Relaxed structures: InGaAs2

Films of InGaAs2 were cut with (010) or (110) faces. Each has the bulk's composition, and bare surfaces. Indices refer to the conventional cell of the ordered crystal (Amm2). The in-plane lattice was held at the bulk's, and all atoms relaxed.

The (010) surface of InGaAs2 (Amm2), 8.2 Å film, relaxed in PBEsol:
36
Lattice="5.5632 0 0 0 16.5613 0 0 0 18.4944" pbc="T T F"
As 5.548 0 6.347
In 5.545 2.778 6.419
As 2.763 3.063 6.377
As 2.763 13.499 6.377
In 5.545 13.783 6.419
In 2.766 0 6.503
As 2.755 5.495 6.609
As 2.755 11.066 6.609
Ga 5.554 5.683 6.659
As 0.013 8.281 6.714
Ga 2.812 8.281 6.667
Ga 5.554 10.879 6.659
As 2.772 0 9.247
In 5.554 0 9.247
In 2.769 2.748 9.247
As 5.553 2.986 9.247
As 5.53 5.451 9.247
Ga 2.809 5.713 9.247
Ga 0.292 8.281 9.247
As 2.834 8.281 9.247
Ga 2.809 10.848 9.247
As 5.53 11.11 9.247
As 5.553 13.575 9.247
In 2.769 13.813 9.247
Ga 5.554 5.683 11.836
As 0.013 8.281 11.78
Ga 2.812 8.281 11.827
Ga 5.554 10.879 11.836
As 2.755 5.495 11.885
As 2.755 11.066 11.885
In 2.766 0 11.992
As 5.548 0 12.147
In 5.545 2.778 12.075
As 2.763 3.063 12.118
As 2.763 13.499 12.118
In 5.545 13.783 12.075

The (110) surface of InGaAs2 (Amm2), 8.7 Å film, relaxed in PBEsol:
40
Lattice="17.4489 0 0 0 5.5632 0 0 0 20.8223" pbc="T T F"
As 16.519 5.454 6.291
In 16.509 2.671 6.624
As 7.579 3.107 6.624
Ga 7.558 0.501 7
In 1.563 5.489 7.293
As 1.966 2.699 7.512
As 10.314 5.519 7.463
Ga 9.842 2.957 7.653
In 12.682 2.719 8.012
Ga 4.296 5.455 8.133
As 12.718 5.515 8.098
As 4.095 2.442 8.665
Ga 6.518 3.331 8.806
In 15.581 5.478 8.822
As 15.363 2.7 9.191
As 6.699 0.191 9.461
Ga 9.216 0.086 9.698
In 0.57 2.68 9.927
As 1.111 5.457 10.121
As 9.635 2.582 10.207
As 3.488 5.364 10.616
As 12.013 2.676 10.701
In 12.554 5.462 10.895
Ga 3.908 2.867 11.124
As 6.425 2.973 11.361
As 15.209 5.481 11.631
Ga 6.606 0.55 12.016
In 14.992 2.697 12
As 9.028 5.223 12.157
As 0.406 2.734 12.724
Ga 8.828 2.674 12.689
In 0.442 5.501 12.81
Ga 3.282 0.176 13.169
As 11.157 5.48 13.311
As 2.81 2.738 13.359
In 11.561 2.707 13.529
Ga 5.566 3.282 13.822
As 5.544 0.326 14.198
In 14.063 5.452 14.198
As 14.054 2.673 14.531
